Computed properties of HfZr4C5 (I4/mmm)

The starting structure is a calculated one from the Alexandria database (agm003653066).

How was it computed?
The geometry is from r2SCAN (our DFT code, 500 eV cutoff) under symmetry constraints. Values from PBEsol (our DFT code) and the machine-learned potential PET-OMat-S follow a separate relaxation.

Computing times, on virtual CPUs of a shared AMD EPYC server
Method | k-points | One run
r2SCAN (our DFT code) | 9×9×9 | 57 s on 1 CPU
r2SCAN (VASP) | 9×9×9 | not given
PBEsol (our DFT code) | 9×9×9 | 41 s on 1 CPU
r2SCAN+SOC (our DFT code) | 9×9×9 | 70 s on 2 CPUs
HSE06 (our DFT code) | 9×9×9 | 60 s on 12 CPUs
HISS (our DFT code) | 9×9×9 | 41 s on 12 CPUs
PET-OMat-S | n/a | under 1 s on 1 CPU
One run is the wall time to compute the 10-atom cell from scratch, at fixed geometry with those k-points, plus any analysis of its bands, orbitals and charges, which differs between methods.

The formation energy's elemental references include diamond-cubic C. The density of states is a broadened average over interpolated bands, and can be 20% or more from the value at the Fermi level itself.

Where are the atoms?
{"space_group": "I4/mmm (No. 139)", "abc_angstrom": [3.322, 3.322, 23.474], "angles": [90, 90, 90], "sites": [["C", "2b", 0, 0, 0.5], ["C", "4e", 0, 0, 0.099], ["C", "4e", 0, 0, 0.3002], ["Zr", "4e", 0, 0, 0.1997], ["Zr", "4e", 0, 0, 0.4006], ["Hf", "2a", 0, 0, 0]]}

What is known of its stability?
At 0 K, PBEsol finds no imaginary vibration at the zone centre.

What does the calculation predict?
Formation energy (eV/atom): r2SCAN gives −1.079, PBEsol gives −0.948, PET-OMat-S gives −0.932
Volume per atom (Å³): r2SCAN gives 12.96, PBEsol gives 12.62, PET-OMat-S gives 12.95
Bulk modulus (GPa): PBEsol gives 239, PET-OMat-S gives 222
Density of states at E_F (states/eV per atom): r2SCAN gives 0.12, PBEsol gives 0.14
Shear modulus (GPa): PBEsol gives 174, PET-OMat-S gives 158
Debye temperature from elasticity (K): PBEsol gives 662, PET-OMat-S gives 634
Highest phonon at Γ (cm⁻¹): PBEsol gives 597, PET-OMat-S gives 587

It has no band gap in r2SCAN, and the states at the Fermi level are mainly C p and Zr d. It has none in HSE06 or HISS either.